Relaxed structures: HfZr2TiN4

Films of HfZr2TiN4 with (010) faces were cut to different thicknesses. Each has the bulk's composition, and bare surfaces. Indices refer to the conventional cell of the ordered crystal (C2/m). On the hexagonal axes of the simpler crystal in which Ti and Hf aren't told apart, (010) is of the type {11-20}. The in-plane lattice was held at the bulk's, and all atoms relaxed.

HfZr2TiN4 (C2/m), relaxed in PBEsol:
{"group": "C2/m", "cell": {"a": 10.473, "b": 3.157, "c": 5.461, "beta": 99.94}, "sites": [["Hf", "2d", 0, 0.5, 0.5], ["N", "4i", 0.1178, 0.5, 0.8766], ["N", "4i", 0.1203, 0, 0.3695], ["Ti", "2a", 0, 0, 0], ["Zr", "4i", 0.2483, 0.5, 0.2448]]}

The (010) surface of HfZr2TiN4 (C2/m), 4.7 Å film, relaxed in r2SCAN:
24
Lattice="5.5027 0.0008 0 -1.8189 10.3888 0 0 0 16.157" pbc="T T F"
Hf 2.751 0 6.56
N 4.597 1.249 6.564
Zr 0.821 2.454 6.569
N 2.923 4.034 6.565
N 0.761 6.356 6.565
Zr 2.862 7.936 6.569
N -0.913 9.141 6.564
Ti -0.909 5.194 6.776
Ti 0 0 8.078
N 1.835 1.196 8.078
Zr 3.634 2.629 8.078
N 0.023 3.873 8.078
Hf 1.842 5.195 8.078
N 3.661 6.516 8.078
Zr 0.05 7.761 8.078
N 1.848 9.193 8.078
Ti -0.909 5.194 9.381
Hf 2.751 0 9.597
N 4.597 1.249 9.593
Zr 0.821 2.454 9.588
N 2.923 4.034 9.592
N 0.761 6.356 9.592
Zr 2.862 7.936 9.588
N -0.913 9.141 9.593

The (010) surface of HfZr2TiN4 (C2/m), 4.7 Å film, relaxed in PBEsol:
24
Lattice="5.4612 -0.0001 0 -1.807 10.3161 0 0 0 16.157" pbc="T T F"
Hf 2.731 0 6.582
N 4.582 1.235 6.569
Zr 0.879 2.512 6.591
N 2.853 3.963 6.55
N 0.801 6.353 6.55
Zr 2.775 7.804 6.591
N -0.928 9.081 6.569
Ti -0.904 5.158 6.761
Ti 0 0 8.078
N 1.815 1.208 8.078
Zr 3.644 2.597 8.078
N 0.014 3.878 8.078
Hf 1.827 5.158 8.078
N 3.64 6.438 8.078
Zr 0.01 7.719 8.078
N 1.839 9.108 8.078
Ti -0.904 5.158 9.396
Hf 2.731 0 9.575
N 4.582 1.235 9.588
Zr 0.879 2.512 9.566
N 2.853 3.963 9.607
N 0.801 6.353 9.607
Zr 2.775 7.804 9.566
N -0.928 9.081 9.588

The (010) surface of HfZr2TiN4 (C2/m), 6.3 Å film, relaxed in r2SCAN:
32
Lattice="5.5027 0.0008 0 -1.8189 10.3888 0 0 0 17.7355" pbc="T T F"
Zr 0.883 2.497 6.541
Zr 2.8 7.893 6.541
Hf 2.751 0 6.556
N 4.623 1.254 6.583
N 2.892 4 6.572
N 0.792 6.39 6.572
N -0.939 9.136 6.583
Ti -0.909 5.194 6.804
Ti 0 0 7.979
N 1.828 1.222 8.024
Zr 3.683 2.608 8.043
N 0.006 3.93 8.016
Hf 1.842 5.195 7.968
N 3.678 6.46 8.016
Zr 0.001 7.781 8.043
N 1.856 9.168 8.024
N 4.587 1.265 9.72
Zr 0.911 2.587 9.692
N 2.765 3.974 9.712
N 0.919 6.416 9.712
Zr 2.773 7.803 9.692
N -0.904 9.124 9.72
Hf 2.751 0 9.767
Ti -0.909 5.194 9.756
Ti 0 0 10.931
N 1.701 1.196 11.163
Zr 3.71 2.698 11.194
N -0.03 3.942 11.153
Hf 1.842 5.195 11.179
N 3.713 6.448 11.153
Zr -0.026 7.691 11.194
N 1.983 9.194 11.163

The (010) surface of HfZr2TiN4 (C2/m), 6.3 Å film, relaxed in PBEsol:
32
Lattice="5.4612 -0.0001 0 -1.807 10.3161 0 0 0 17.7355" pbc="T T F"
Hf 2.731 0 6.59
N 4.588 1.241 6.584
Zr 0.897 2.528 6.58
N 2.841 3.946 6.568
N 0.813 6.37 6.568
Zr 2.757 7.788 6.58
N -0.934 9.075 6.584
Ti -0.904 5.158 6.809
Ti 0 0 7.993
N 1.808 1.223 8.02
N -0.001 3.908 8.027
Hf 1.827 5.158 7.993
N 3.655 6.408 8.027
N 1.847 9.093 8.02
Zr 3.661 2.585 8.051
Zr -0.006 7.731 8.051
Hf 2.731 0 9.743
N 4.558 1.25 9.708
Zr 0.897 2.573 9.684
N 2.75 3.935 9.715
Ti -0.904 5.158 9.743
N 0.904 6.381 9.715
Zr 2.757 7.743 9.684
N -0.904 9.066 9.708
Ti 0 0 10.926
Hf 1.827 5.158 11.145
N 1.717 1.212 11.167
Zr 3.661 2.63 11.155
N -0.03 3.917 11.152
N 3.684 6.399 11.152
Zr -0.006 7.686 11.155
N 1.937 9.104 11.167

The (010) surface of HfZr2TiN4 (C2/m), 7.9 Å film, relaxed in r2SCAN:
40
Lattice="5.5027 0.0008 0 -1.8189 10.3888 0 0 0 19.314" pbc="T T F"
Hf 2.751 0 6.424
Zr 1.029 2.536 6.534
Zr 2.655 7.853 6.534
N 4.621 1.224 6.626
N 2.821 3.943 6.563
N 0.862 6.447 6.563
N -0.938 9.166 6.626
Ti -0.909 5.194 6.806
Ti 0 0 7.916
N 1.834 1.23 8.049
Zr 3.724 2.602 7.979
N 0.008 3.941 8.026
Hf 1.842 5.195 7.975
N 3.675 6.449 8.026
Zr -0.04 7.787 7.979
N 1.849 9.159 8.049
Hf 2.751 0 9.657
N 4.612 1.237 9.657
Zr 0.902 2.59 9.657
N 2.796 3.934 9.657
Ti -0.909 5.194 9.657
N 0.888 6.456 9.657
Zr 2.781 7.799 9.657
N -0.928 9.153 9.657
N 1.834 1.23 11.265
Zr 3.724 2.602 11.335
N 0.008 3.941 11.288
Hf 1.842 5.195 11.339
N 3.675 6.449 11.288
Zr -0.04 7.787 11.335
N 1.849 9.159 11.265
Ti 0 0 11.398
Ti -0.909 5.194 12.508
N 4.621 1.224 12.688
N -0.938 9.166 12.688
Zr 1.029 2.536 12.78
N 2.821 3.943 12.751
N 0.862 6.447 12.751
Zr 2.655 7.853 12.78
Hf 2.751 0 12.89

The (010) surface of HfZr2TiN4 (C2/m), 7.9 Å film, relaxed in PBEsol:
40
Lattice="5.4612 -0.0001 0 -1.807 10.3161 0 0 0 19.314" pbc="T T F"
Hf 2.731 0 6.534
N 4.589 1.231 6.593
Zr 0.952 2.529 6.584
N 2.827 3.939 6.57
N 0.827 6.377 6.57
Zr 2.702 7.787 6.584
N -0.935 9.085 6.593
Ti -0.904 5.158 6.821
Ti 0 0 7.935
N 1.812 1.219 8.048
Zr 3.673 2.582 7.996
N 0.002 3.909 8.048
Hf 1.827 5.158 7.992
N 3.653 6.407 8.048
Zr -0.019 7.734 7.996
N 1.842 9.096 8.048
Hf 2.731 0 9.657
N 4.582 1.229 9.657
Zr 0.903 2.553 9.657
N 2.767 3.909 9.657
Ti -0.904 5.158 9.657
N 0.887 6.407 9.657
Zr 2.751 7.763 9.657
N -0.928 9.087 9.657
N 1.812 1.219 11.266
Zr 3.673 2.582 11.318
N 0.002 3.909 11.266
Hf 1.827 5.158 11.322
N 3.653 6.407 11.266
Zr -0.019 7.734 11.318
N 1.842 9.096 11.266
Ti 0 0 11.379
Ti -0.904 5.158 12.492
N 4.589 1.231 12.721
Zr 0.952 2.529 12.73
N 2.827 3.939 12.744
N 0.827 6.377 12.744
Zr 2.702 7.787 12.73
N -0.935 9.085 12.721
Hf 2.731 0 12.779
